Relaxed structures: GaBP2

Hydrostatic pressure was applied to GaBP2. The atoms and the lattice relaxed at each pressure.

GaBP2 (P-4m2), relaxed in LC-ωPBE (VASP):
{"group": "P-4m2", "cell": {"a": 3.443, "c": 5.084}, "sites": [["B", "1a", 0, 0, 0], ["Ga", "1c", 0.5, 0.5, 0.5], ["P", "2g", 0, 0.5, 0.7888]]}

GaBP2 (P-4m2), relaxed in HSE06 (VASP):
{"group": "P-4m2", "cell": {"a": 3.481, "c": 5.15}, "sites": [["B", "1a", 0, 0, 0], ["Ga", "1c", 0.5, 0.5, 0.5], ["P", "2g", 0, 0.5, 0.7906]]}

GaBP2 (P-4m2), at 2 GPa, relaxed in r2SCAN (VASP):
{"group": "P-4m2", "cell": {"a": 3.468, "c": 5.12}, "sites": [["B", "1a", 0, 0, 0], ["Ga", "1c", 0.5, 0.5, 0.5], ["P", "2g", 0, 0.5, 0.7896]]}

GaBP2 (P-4m2), at 2 GPa, relaxed in PBEsol (Quantum ESPRESSO):
{"group": "P-4m2", "cell": {"a": 3.451, "c": 5.109}, "sites": [["B", "1a", 0, 0, 0], ["Ga", "1c", 0.5, 0.5, 0.5], ["P", "2g", 0, 0.5, 0.7914]]}

GaBP2 (P-4m2), at 2 GPa, relaxed in LDA (GPAW):
{"group": "P-4m2", "cell": {"a": 3.439, "c": 5.113}, "sites": [["B", "1a", 0, 0, 0], ["Ga", "1c", 0.5, 0.5, 0.5], ["P", "2g", 0, 0.5, 0.7937]]}

GaBP2 (P-4m2), at 2 GPa, relaxed in LC-ωPBE (VASP):
{"group": "P-4m2", "cell": {"a": 3.426, "c": 5.064}, "sites": [["B", "1a", 0, 0, 0], ["Ga", "1c", 0.5, 0.5, 0.5], ["P", "2g", 0, 0.5, 0.789]]}

GaBP2 (P-4m2), at 2 GPa, relaxed in HSE06 (VASP):
{"group": "P-4m2", "cell": {"a": 3.461, "c": 5.126}, "sites": [["B", "1a", 0, 0, 0], ["Ga", "1c", 0.5, 0.5, 0.5], ["P", "2g", 0, 0.5, 0.7909]]}

GaBP2 (P-4m2), at 4 GPa, relaxed in r2SCAN (VASP):
{"group": "P-4m2", "cell": {"a": 3.449, "c": 5.098}, "sites": [["B", "1a", 0, 0, 0], ["Ga", "1c", 0.5, 0.5, 0.5], ["P", "2g", 0, 0.5, 0.7899]]}

GaBP2 (P-4m2), at 4 GPa, relaxed in PBEsol (Quantum ESPRESSO):
{"group": "P-4m2", "cell": {"a": 3.432, "c": 5.087}, "sites": [["B", "1a", 0, 0, 0], ["Ga", "1c", 0.5, 0.5, 0.5], ["P", "2g", 0, 0.5, 0.7917]]}

GaBP2 (P-4m2), at 4 GPa, relaxed in LDA (GPAW):
{"group": "P-4m2", "cell": {"a": 3.421, "c": 5.093}, "sites": [["B", "1a", 0, 0, 0], ["Ga", "1c", 0.5, 0.5, 0.5], ["P", "2g", 0, 0.5, 0.794]]}

GaBP2 (P-4m2), at 4 GPa, relaxed in LC-ωPBE (VASP):
{"group": "P-4m2", "cell": {"a": 3.41, "c": 5.046}, "sites": [["B", "1a", 0, 0, 0], ["Ga", "1c", 0.5, 0.5, 0.5], ["P", "2g", 0, 0.5, 0.7893]]}

GaBP2 (P-4m2), at 4 GPa, relaxed in HSE06 (VASP):
{"group": "P-4m2", "cell": {"a": 3.442, "c": 5.104}, "sites": [["B", "1a", 0, 0, 0], ["Ga", "1c", 0.5, 0.5, 0.5], ["P", "2g", 0, 0.5, 0.7911]]}

GaBP2 (P-4m2), at 8 GPa, relaxed in r2SCAN (VASP):
{"group": "P-4m2", "cell": {"a": 3.414, "c": 5.058}, "sites": [["B", "1a", 0, 0, 0], ["Ga", "1c", 0.5, 0.5, 0.5], ["P", "2g", 0, 0.5, 0.7904]]}

GaBP2 (P-4m2), at 8 GPa, relaxed in PBEsol (Quantum ESPRESSO):
{"group": "P-4m2", "cell": {"a": 3.397, "c": 5.046}, "sites": [["B", "1a", 0, 0, 0], ["Ga", "1c", 0.5, 0.5, 0.5], ["P", "2g", 0, 0.5, 0.7922]]}

GaBP2 (P-4m2), at 8 GPa, relaxed in LDA (GPAW):
{"group": "P-4m2", "cell": {"a": 3.387, "c": 5.056}, "sites": [["B", "1a", 0, 0, 0], ["Ga", "1c", 0.5, 0.5, 0.5], ["P", "2g", 0, 0.5, 0.7946]]}

GaBP2 (P-4m2), at 8 GPa, relaxed in LC-ωPBE (VASP):
{"group": "P-4m2", "cell": {"a": 3.38, "c": 5.012}, "sites": [["B", "1a", 0, 0, 0], ["Ga", "1c", 0.5, 0.5, 0.5], ["P", "2g", 0, 0.5, 0.7898]]}

GaBP2 (P-4m2), at 8 GPa, relaxed in HSE06 (VASP):
{"group": "P-4m2", "cell": {"a": 3.407, "c": 5.063}, "sites": [["B", "1a", 0, 0, 0], ["Ga", "1c", 0.5, 0.5, 0.5], ["P", "2g", 0, 0.5, 0.7916]]}
